Relaxed structures: TiWC

In TiWC, every C atom was replaced by N or Si. Each began in the structure of TiWC, and the atoms and the lattice relaxed within its symmetry.

TiWC (P3m1), relaxed in rVV10 (Quantum ESPRESSO):
{"group": "P3m1", "cell": {"a": 3.022, "c": 4.849}, "sites": [["C", "1a", 0, 0, 0.0032], ["Ti", "1b", "1/3", "2/3", 0.2531], ["W", "1c", "2/3", "1/3", 0.7437]]}

TiWN (P3m1), relaxed in rVV10 (Quantum ESPRESSO):
{"group": "P3m1", "cell": {"a": 3.015, "c": 4.747}, "sites": [["N", "1a", 0, 0, 0.0081], ["Ti", "1b", "1/3", "2/3", 0.2516], ["W", "1c", "2/3", "1/3", 0.7403]]}

TiWN (P3m1), relaxed in r2SCAN (VASP):
{"group": "P3m1", "cell": {"a": 2.989, "c": 4.707}, "sites": [["N", "1a", 0, 0, 0.0073], ["Ti", "1b", "1/3", "2/3", 0.2512], ["W", "1c", "2/3", "1/3", 0.7415]]}

TiWSi (P3m1), unstable to distortion according to a learned potential, relaxed in PBEsol (VASP):
{"group": "P3m1", "cell": {"a": 3.057, "c": 5.791}, "sites": [["Si", "1a", 0, 0, 0.9907], ["Ti", "1b", "1/3", "2/3", 0.3311], ["W", "1c", "2/3", "1/3", 0.6782]]}

TiWSi (P3m1), unstable to distortion according to a learned potential, relaxed in r2SCAN (VASP):
{"group": "P3m1", "cell": {"a": 3.117, "c": 5.709}, "sites": [["Si", "1a", 0, 0, 0.9894], ["Ti", "1b", "1/3", "2/3", 0.328], ["W", "1c", "2/3", "1/3", 0.6826]]}

TiWN (P3m1), held on the lattice of TiWC, relaxed in PBEsol (VASP):
{"group": "P3m1", "cell": {"a": 2.983, "c": 4.792}, "sites": [["N", "1a", 0, 0, 0.0063], ["Ti", "1b", "1/3", "2/3", 0.2477], ["W", "1c", "2/3", "1/3", 0.7459]]}

TiWN (P3m1), held on the lattice of TiWC, relaxed in r2SCAN (VASP):
{"group": "P3m1", "cell": {"a": 3.001, "c": 4.821}, "sites": [["N", "1a", 0, 0, 0.0068], ["Ti", "1b", "1/3", "2/3", 0.2502], ["W", "1c", "2/3", "1/3", 0.7429]]}
